Computed properties of In2Ga5AlP8 (Pm)

This crystal was built from In2Ga5AlN8 (Pm; itself made from InGa3N4 by substitution) by replacing N by P.

How was it computed?
The DFT code relaxed the cell in PBE, with the DFT code's soft PAW datasets, plane waves to 420 eV, Gaussian smearing of 0.1 eV. That geometry also served for the hybrid HSEsol. A copy was also relaxed with the machine-learned potential PET-MAD-S 1.6.

Computing times, on virtual CPUs of a shared Intel Xeon (Granite Rapids) server
Method | k-points | One run
PBE | 6×10×3 | 8.7 min on 2 CPUs
r2SCAN | 6×10×3 | 7.6 min on 2 CPUs
HSEsol | 3×5×2 | 9.9 min on 4 CPUs
PET-MAD-S 1.6 | n/a | under 1 s on 1 CPU
One run is the wall time to compute the 16-atom cell from scratch, at fixed geometry with those k-points, plus any analysis of its bands, orbitals and charges, which differs between methods.

The formation energy's elemental references include orthorhombic P.

Where are the atoms?
The crystal is monoclinic (Pm). Its primitive cell in extended XYZ format, in Å:
16
Lattice="-6.8586 0 -0.0005 0 -3.9603 0 0.0009 0 13.085" pbc="T T T"
P -5.715 0 0.971
P -5.714 0 7.302
P 0 -1.98 4.127
P -0.005 -1.98 10.473
P -2.286 -1.98 0.971
P -2.287 -1.98 7.312
P -3.429 0 4.127
P -3.424 0 10.471
Al -2.288 -1.98 9.707
Ga -5.715 0 3.353
Ga -5.715 0 9.699
Ga -0.002 -1.98 6.525
Ga -2.286 -1.98 3.352
Ga -3.427 0 6.523
In -6.856 -1.98 13.046
In -3.428 0 13.046

What does the calculation predict?
Property | Method and value
Band gap (eV) | PBE gives 0.94, HSEsol gives 1.61
Formation energy (eV/atom) | PBE gives −0.376, PET-MAD-S 1.6 gives −0.476
Volume per atom (Å³) | PBE gives 22.21, PET-MAD-S 1.6 gives 21.63
Bulk modulus (GPa) | PET-MAD-S 1.6 gives 75

In PBE the gap is direct; the valence edge is mainly P p; the conduction edge is mainly Ga s and P s.

What is known of its stability?
At 0 K, PET-MAD-S 1.6 finds no imaginary vibration in a supercell of 64 atoms.